Orthorhombic TaVWSi6 from first principles

This crystal was modelled from TaNbWSi6 (Fmm2; itself made from WSi2 by substitution) by replacing Nb by V.

Our DFT code relaxed the cell in r2SCAN, with our DFT code's soft PAW datasets, plane waves to 500 eV, Gaussian smearing of 0.1 eV. A copy was also relaxed with PBEsol (our DFT code).

Computing times, on virtual CPUs of a shared AMD EPYC server
Method | k-points | One run
r2SCAN (our DFT code) | 8×8×8 | 1.8 min on 1 CPU
PBEsol (our DFT code) | 8×8×8 | 67 s on 1 CPU
rSCAN (VASP) | 8×8×8 | not given
v2-sregTM (VASP) | 8×8×8 | not given
HSE06 (our DFT code) | 8×8×8 | 80 s on 8 CPUs
HSE12s (our DFT code) | 8×8×8 | 76 s on 8 CPUs
PBEsol+DMFT (w2dynamics) | 8×8×8 | not given
One run is the wall time to compute the 9-atom cell from scratch, at fixed geometry with those k-points, plus any analysis of its bands, orbitals and charges, which differs between methods. DMFT's k-points and times are for primitive cells, which can have fewer atoms, and one run covers its bands and all the iterations of its loop.

The resistivity is only the part that phonons cause in a perfect, ordered crystal, by the Boltzmann equation with harmonic phonons and no thermal expansion. In tests, half of 74 compounds measured 1.1 to 2 times r2SCAN's value, or 1.2 to 2.1 times PBEsol's, in part from their defects. A quarter measured more, carbides often several times as much, and a few about a third less than was computed. Spin-orbit coupling is left out, and can matter with Ta or W: in tests with Ta, W, Re, Ir and Pt, leaving it out put the resistivity 4 to 36% low. The mean over directions is the inverse of the mean conductivity, and is near a polycrystal's value.

data_TaVWSi6
_symmetry_space_group_name_H-M 'Fmm2'
_symmetry_Int_Tables_number 42
_cell_length_a 4.542
_cell_length_b 7.899
_cell_length_c 13.584
_cell_angle_alpha 90
_cell_angle_beta 90
_cell_angle_gamma 90
loop_
_atom_site_label
_atom_site_fract_x
_atom_site_fract_y
_atom_site_fract_z
Si1 0 0.3331 0.0011
Si2 0 0.3341 0.3352
Si3 0 0.1652 0.1636
V1 0 0 0.9999
Ta1 0 0 0.3339
W1 0 0 0.6663

At 0 K, r2SCAN finds no imaginary vibration in a supercell of 576 atoms.

Property | r2SCAN | PBEsol
Formation energy (eV/atom) | −0.349 | −0.486
Volume per atom (Å³) | 13.54 | 13.47
Resistivity from phonons at 300 K (mean over directions), in μΩ cm | 13.5 | 13.1
Bulk modulus (GPa) | n/a | 202

It has no band gap in r2SCAN. It has none in HSE06 or HSE12s either. Dynamical mean-field theory (PBEsol+DMFT in w2dynamics; U = 4.9 eV and J = 0.64 eV on V d) describes the paramagnet at 600 K. Such results depend on U and J. The paramagnet is a Fermi liquid. It has a mass enhancement of 1.1 and no large unscreened d moment.